Relaxed structures: HfZrCN

Biaxial strain was applied to HfZrCN in the (0001) plane. Positive strain is tensile. The atoms and the rest of the lattice relaxed, so that the only stress is the imposed one.

HfZrCN (R3m), -3% biaxial strain in the (0001) plane, relaxed in PBEsol (VASP):
{"group": "R3m", "cell": {"a": 3.144, "c": 16.2}, "sites": [["C", "3a", 0, 0, 0.2483], ["Hf", "3a", 0, 0, 0.5009], ["N", "3a", 0, 0, 0.7519], ["Zr", "3a", 0, 0, 0.9989]]}

HfZrCN (R3m), -1.5% biaxial strain in the (0001) plane, relaxed in PBEsol (VASP):
{"group": "R3m", "cell": {"a": 3.192, "c": 16.037}, "sites": [["C", "3a", 0, 0, 0.2484], ["Hf", "3a", 0, 0, 0.5008], ["N", "3a", 0, 0, 0.7519], ["Zr", "3a", 0, 0, 0.999]]}

HfZrCN (R3m), +1.5% biaxial strain in the (0001) plane, relaxed in PBEsol (VASP):
{"group": "R3m", "cell": {"a": 3.29, "c": 15.738}, "sites": [["C", "3a", 0, 0, 0.2484], ["Hf", "3a", 0, 0, 0.5005], ["N", "3a", 0, 0, 0.7518], ["Zr", "3a", 0, 0, 0.9992]]}

HfZrCN (R3m), +3% biaxial strain in the (0001) plane, relaxed in PBEsol (VASP):
{"group": "R3m", "cell": {"a": 3.338, "c": 15.592}, "sites": [["C", "3a", 0, 0, 0.7516], ["Hf", "3a", 0, 0, 0.4996], ["N", "3a", 0, 0, 0.2482], ["Zr", "3a", 0, 0, 0.0007]]}

HfZrCN (R3m), +3% biaxial strain in the (0001) plane, other dimensions held, relaxed in PBEsol (VASP):
{"group": "R3m", "cell": {"a": 3.338, "c": 15.884}, "sites": [["C", "3a", 0, 0, 0.7517], ["Hf", "3a", 0, 0, 0.4993], ["N", "3a", 0, 0, 0.2481], ["Zr", "3a", 0, 0, 0.001]]}
